Relaxed structures: GaAl5N5As

In GaAl5N5As, a fraction x of the Ga atoms was replaced by In. Every composition used one cell of 24 atoms with 2 of these sites, and the atoms and the lattice relaxed.

GaAl5N5As (Cm), relaxed in r2SCAN (VASP):
{"group": "Cm", "cell": {"a": 11.931, "b": 3.269, "c": 7.795, "beta": 105.85}, "sites": [["Al", "2a", 0.0562, 0, 0.6142], ["Al", "2a", 0.0902, 0, 0.2475], ["Al", "2a", 0.2243, 0.5, 0.8889], ["Al", "2a", 0.2807, 0.5, 0.5483], ["Al", "2a", 0.4005, 0, 0.3068], ["As", "2a", 0.2276, 0, 0.0907], ["Ga", "2a", 0.4523, 0, 0.8925], ["N", "2a", 0.0096, 0.5, 0.1728], ["N", "2a", 0.0698, 0.5, 0.742], ["N", "2a", 0.1831, 0, 0.4953], ["N", "2a", 0.3562, 0.5, 0.8005], ["N", "2a", 0.41, 0.5, 0.4406]]}

GaAl5N5As (Cm), relaxed in PBEsol (VASP):
{"group": "Cm", "cell": {"a": 11.994, "b": 3.253, "c": 7.826, "beta": 105.86}, "sites": [["Al", "2a", 0.0562, 0, 0.6146], ["Al", "2a", 0.0891, 0, 0.2487], ["Al", "2a", 0.2247, 0.5, 0.8853], ["Al", "2a", 0.2808, 0.5, 0.5478], ["Al", "2a", 0.4007, 0, 0.3072], ["As", "2a", 0.227, 0, 0.0922], ["Ga", "2a", 0.4527, 0, 0.8927], ["N", "2a", 0.0086, 0.5, 0.1713], ["N", "2a", 0.0696, 0.5, 0.7435], ["N", "2a", 0.1829, 0, 0.4955], ["N", "2a", 0.3572, 0.5, 0.8], ["N", "2a", 0.4103, 0.5, 0.4411]]}

InGaAl10N10As2 (P1), relaxed in PBEsol (VASP):
24
Lattice="-5.9835 1.6392 0.1187 -0.0001 6.5563 -0.0012 2.0785 3.2795 -7.7096" pbc="T T T"
As -1.379 8.204 -6.986
As -1.433 4.912 -6.948
N -4.175 6.561 -6.238
N -4.15 9.832 -6.085
Al -3.335 8.178 -5.671
Al -3.361 4.936 -5.637
Al 0.219 4.921 -5.314
Al 0.209 8.194 -5.272
N 0.065 3.287 -4.284
N 0.049 6.549 -4.286
N -2.723 4.918 -3.81
N -2.73 8.194 -3.848
Al -1.694 3.269 -3.434
Al -1.698 6.566 -3.42
Al -4.479 4.913 -2.906
Al -4.486 8.202 -2.924
N -4.502 6.562 -1.986
N -4.609 3.276 -1.921
N -1.353 3.192 -1.544
N -1.319 6.642 -1.54
Ga -0.336 1.644 -0.858
Al -3.08 3.25 -0.824
Al -3.036 6.586 -0.831
In -0.268 4.913 -0.724

InAl5N5As (Cm), relaxed in r2SCAN (VASP):
{"group": "Cm", "cell": {"a": 11.897, "b": 3.314, "c": 8.097, "beta": 106.74}, "sites": [["Al", "2a", 0.0584, 0, 0.6027], ["Al", "2a", 0.0923, 0, 0.2584], ["Al", "2a", 0.2235, 0.5, 0.884], ["Al", "2a", 0.2796, 0.5, 0.5506], ["Al", "2a", 0.3948, 0, 0.3123], ["As", "2a", 0.2198, 0, 0.0814], ["In", "2a", 0.4632, 0, 0.904], ["N", "2a", 0.0123, 0.5, 0.1985], ["N", "2a", 0.076, 0.5, 0.7229], ["N", "2a", 0.1857, 0, 0.492], ["N", "2a", 0.3489, 0.5, 0.7932], ["N", "2a", 0.4051, 0.5, 0.4401]]}

InAl5N5As (started in Cm), relaxed in PBEsol (VASP):
24
Lattice="-5.9918 1.6437 0.1502 0.0002 6.5755 0.0002 2.1206 3.2876 -7.856" pbc="T T T"
As -1.401 4.931 -7.108
As -1.401 8.219 -7.108
N -4.149 6.576 -6.16
N -4.149 9.863 -6.16
Al -3.32 4.932 -5.7
Al -3.32 8.219 -5.7
Al 0.21 4.932 -5.363
Al 0.21 8.22 -5.363
N 0.055 3.288 -4.359
N 0.055 6.576 -4.359
N -2.695 4.931 -3.9
N -2.695 8.219 -3.9
Al -1.689 3.288 -3.471
Al -1.689 6.575 -3.471
Al -4.45 4.931 -2.987
Al -4.45 8.219 -2.987
N -4.497 3.288 -2.034
N -4.497 6.575 -2.034
N -1.372 3.287 -1.595
N -1.372 6.575 -1.595
Al -3.059 3.288 -0.852
Al -3.059 6.575 -0.852
In -0.244 1.643 -0.747
In -0.244 4.931 -0.747
